Relaxed structures: MgYSn2

In MgYSn2, one Mg atom in 8 was replaced by Li or Ca. All runs used one cell of 32 atoms, in which the atoms and the lattice relaxed.

MgYSn2 (P4/mmm), relaxed in r2SCAN:
{"group": "P4/mmm", "cell": {"a": 4.771, "c": 4.334}, "sites": [["Mg", "1c", 0.5, 0.5, 0], ["Sn", "2e", 0, 0.5, 0.5], ["Y", "1a", 0, 0, 0]]}

MgYSn2 (P4/mmm), relaxed in r2SCAN+SOC:
{"group": "P4/mmm", "cell": {"a": 4.771, "c": 4.33}, "sites": [["Mg", "1c", 0.5, 0.5, 0], ["Sn", "2e", 0, 0.5, 0.5], ["Y", "1a", 0, 0, 0]]}

MgYSn2 (P4/mmm), relaxed in HSE06:
{"group": "P4/mmm", "cell": {"a": 4.751, "c": 4.356}, "sites": [["Mg", "1c", 0.5, 0.5, 0], ["Sn", "2e", 0, 0.5, 0.5], ["Y", "1a", 0, 0, 0]]}

MgYSn2 (P4/mmm), relaxed in HISS:
{"group": "P4/mmm", "cell": {"a": 4.741, "c": 4.357}, "sites": [["Mg", "1c", 0.5, 0.5, 0], ["Sn", "2e", 0, 0.5, 0.5], ["Y", "1a", 0, 0, 0]]}

Li substituting for Mg in MgYSn2 (P4/mmm), 1 in 8, relaxed in r2SCAN:
{"group": "I4/mmm", "cell": {"a": 9.53, "c": 17.315}, "sites": [["Li", "2a", 0, 0, 0], ["Mg", "2b", 0, 0, 0.5], ["Mg", "4c", 0, 0.5, 0], ["Mg", "4d", 0, 0.5, 0.25], ["Mg", "4e", 0, 0, 0.2513], ["Sn", "16n", 0, 0.2462, 0.1243], ["Sn", "16n", 0, 0.2523, 0.3749], ["Y", "8f", 0.25, 0.25, 0.25], ["Y", "8h", 0.2491, 0.2491, 0.5]]}

Li substituting for Mg in MgYSn2 (P4/mmm), 1 in 8, relaxed in PBEsol:
{"group": "I4/mmm", "cell": {"a": 9.419, "c": 17.185}, "sites": [["Li", "2b", 0, 0, 0.5], ["Mg", "2a", 0, 0, 0], ["Mg", "4c", 0, 0.5, 0], ["Mg", "4d", 0, 0.5, 0.25], ["Mg", "4e", 0, 0, 0.2485], ["Sn", "16n", 0, 0.2453, 0.3761], ["Sn", "16n", 0, 0.2521, 0.1251], ["Y", "8f", 0.25, 0.25, 0.25], ["Y", "8h", 0.2491, 0.2491, 0]]}

Li substituting for Mg in MgYSn2 (P4/mmm), 1 in 8, relaxed in r2SCAN+SOC:
{"group": "I4/mmm", "cell": {"a": 9.529, "c": 17.302}, "sites": [["Li", "2b", 0, 0, 0.5], ["Mg", "2a", 0, 0, 0], ["Mg", "4c", 0, 0.5, 0], ["Mg", "4d", 0, 0.5, 0.25], ["Mg", "4e", 0, 0, 0.2486], ["Sn", "16n", 0, 0.2463, 0.3757], ["Sn", "16n", 0, 0.2524, 0.1251], ["Y", "8f", 0.25, 0.25, 0.25], ["Y", "8h", 0.2492, 0.2492, 0]]}

Li substituting for Mg in MgYSn2 (P4/mmm), 1 in 8, relaxed in HSE06:
{"group": "I4/mmm", "cell": {"a": 9.485, "c": 17.411}, "sites": [["Li", "2b", 0, 0, 0.5], ["Mg", "2a", 0, 0, 0], ["Mg", "4c", 0, 0.5, 0], ["Mg", "4d", 0, 0.5, 0.25], ["Mg", "4e", 0, 0, 0.2485], ["Sn", "16n", 0, 0.2458, 0.3758], ["Sn", "16n", 0, 0.2522, 0.125], ["Y", "8f", 0.25, 0.25, 0.25], ["Y", "8h", 0.2495, 0.2495, 0]]}

Li substituting for Mg in MgYSn2 (P4/mmm), 1 in 8, relaxed in HISS:
{"group": "I4/mmm", "cell": {"a": 9.461, "c": 17.425}, "sites": [["Li", "2b", 0, 0, 0.5], ["Mg", "2a", 0, 0, 0], ["Mg", "4c", 0, 0.5, 0], ["Mg", "4d", 0, 0.5, 0.25], ["Mg", "4e", 0, 0, 0.2484], ["Sn", "16n", 0, 0.2461, 0.3756], ["Sn", "16n", 0, 0.2521, 0.1249], ["Y", "8f", 0.25, 0.25, 0.25], ["Y", "8h", 0.2498, 0.2498, 0]]}

Ca substituting for Mg in MgYSn2 (P4/mmm), 1 in 8, relaxed in r2SCAN:
{"group": "I4/mmm", "cell": {"a": 9.592, "c": 17.38}, "sites": [["Ca", "2b", 0, 0, 0.5], ["Mg", "2a", 0, 0, 0], ["Mg", "4c", 0, 0.5, 0], ["Mg", "4d", 0, 0.5, 0.25], ["Mg", "4e", 0, 0, 0.2547], ["Sn", "16n", 0, 0.2533, 0.1262], ["Sn", "16n", 0, 0.257, 0.375], ["Y", "8f", 0.25, 0.25, 0.25], ["Y", "8h", 0.2407, 0.2407, 0]]}

Ca substituting for Mg in MgYSn2 (P4/mmm), 1 in 8, relaxed in PBEsol:
{"group": "I4/mmm", "cell": {"a": 9.482, "c": 17.246}, "sites": [["Ca", "2b", 0, 0, 0.5], ["Mg", "2a", 0, 0, 0], ["Mg", "4c", 0, 0.5, 0], ["Mg", "4d", 0, 0.5, 0.25], ["Mg", "4e", 0, 0, 0.2539], ["Sn", "16n", 0, 0.2531, 0.1262], ["Sn", "16n", 0, 0.256, 0.3752], ["Y", "8f", 0.25, 0.25, 0.25], ["Y", "8h", 0.2409, 0.2409, 0]]}

Ca substituting for Mg in MgYSn2 (P4/mmm), 1 in 8, relaxed in r2SCAN+SOC:
{"group": "I4/mmm", "cell": {"a": 9.596, "c": 17.356}, "sites": [["Ca", "2b", 0, 0, 0.5], ["Mg", "2a", 0, 0, 0], ["Mg", "4c", 0, 0.5, 0], ["Mg", "4d", 0, 0.5, 0.25], ["Mg", "4e", 0, 0, 0.2548], ["Sn", "16n", 0, 0.2532, 0.1262], ["Sn", "16n", 0, 0.2571, 0.375], ["Y", "8f", 0.25, 0.25, 0.25], ["Y", "8h", 0.2407, 0.2407, 0]]}

Ca substituting for Mg in MgYSn2 (P4/mmm), 1 in 8, relaxed in HSE06:
{"group": "I4/mmm", "cell": {"a": 9.562, "c": 17.442}, "sites": [["Ca", "2b", 0, 0, 0.5], ["Mg", "2a", 0, 0, 0], ["Mg", "4c", 0, 0.5, 0], ["Mg", "4d", 0, 0.5, 0.25], ["Mg", "4e", 0, 0, 0.2539], ["Sn", "16n", 0, 0.2535, 0.1261], ["Sn", "16n", 0, 0.2566, 0.3749], ["Y", "8f", 0.25, 0.25, 0.25], ["Y", "8h", 0.2407, 0.2407, 0]]}

Ca substituting for Mg in MgYSn2 (P4/mmm), 1 in 8, relaxed in HISS:
{"group": "I4/mmm", "cell": {"a": 9.542, "c": 17.45}, "sites": [["Ca", "2b", 0, 0, 0.5], ["Mg", "2a", 0, 0, 0], ["Mg", "4c", 0, 0.5, 0], ["Mg", "4d", 0, 0.5, 0.25], ["Mg", "4e", 0, 0, 0.2539], ["Sn", "16n", 0, 0.2536, 0.126], ["Sn", "16n", 0, 0.2572, 0.3748], ["Y", "8f", 0.25, 0.25, 0.25], ["Y", "8h", 0.2411, 0.2411, 0]]}
